Monoclinic In2AlGa3Te5Se from first principles

This crystal was derived from In2Ga4Te5Se (Cm; itself made from GaTe by substitution) by replacing 25% of the Ga by Al in an ordered pattern.

Method
HSE06+D3: hybrid DFT (VASP), gave the structure
r2SCAN+D3(BJ): meta-GGA DFT (VASP), relaxed for itself
PET-OMAD-S+D3(BJ): machine-learned potential, relaxed for itself

Computing times, on virtual CPUs of a shared AMD EPYC server
Method | k-points | One run
HSE06+D3 (VASP) | 3×3×2 | 5.6 min on 16 CPUs
r2SCAN+D3(BJ) (VASP) | 6×6×3 | 4.7 min on 4 CPUs
mBJ (VASP) | 6×6×3 | 9.4 min on 2 CPUs
MS-B86bl (VASP) | 6×6×3 | 8.5 min on 2 CPUs
PET-OMAD-S+D3(BJ) | n/a | under 1 s on 1 CPU
One run is the wall time to compute the 12-atom cell from scratch, at fixed geometry with those k-points, plus any analysis of its bands, orbitals and charges, which differs between methods. Semilocal runs correct the energies, forces and stresses of HSE06+D3 (VASP) for a coarse k-mesh, and a single run's time leaves them out.

Spin-orbit coupling is left out of the properties listed below, though the crystal holds Te. HSE06+D3 (VASP): In tests on layered crystals, this functional mostly had a layer's own lattice within 1%, but put the layers 2 to 3% too far apart. The HSE06+D3 k-mesh is coarse, which can put its gap about 0.1 eV off.

Properties
Band gap (eV): HSE06+D3 gives 1.77, r2SCAN+D3(BJ) gives 1.39
Formation energy (eV/atom): r2SCAN+D3(BJ) gives −0.462, PET-OMAD-S+D3(BJ) gives −0.277
Volume per atom (Å³): HSE06+D3 gives 31.55, r2SCAN+D3(BJ) gives 31.50, PET-OMAD-S+D3(BJ) gives 28.44
Bulk modulus (GPa): PET-OMAD-S+D3(BJ) gives 31

In HSE06+D3 the gap is direct. Rev-vdW-DF2 in the program VASP disagrees on the band gap, giving 0.76 eV.

Stability
At 0 K, PET-OMAD-S+D3(BJ) finds no imaginary vibration in a supercell of 24 atoms.

Structure
The crystal is monoclinic (Cm). Its primitive cell in extended XYZ format, in Å:
12
Lattice="0 0 -4.1068 2.0517 -8.6775 2.0534 -10.675 0.2118 0" pbc="T T T"
Al -4.01 -2.184 0
Ga -4.655 -6.117 -2.053
Ga -6.334 -4.326 -2.053
Ga -7.901 -7.293 0
Se -2.226 -5.932 -2.053
In -2.353 -4.233 0
In -0.551 -1.115 -2.053
Te 0.164 -2.908 0
Te -8.606 -5.724 -2.053
Te -6.603 -2.624 0
Te -3.408 -0.609 -2.053
Te -5.256 -7.729 0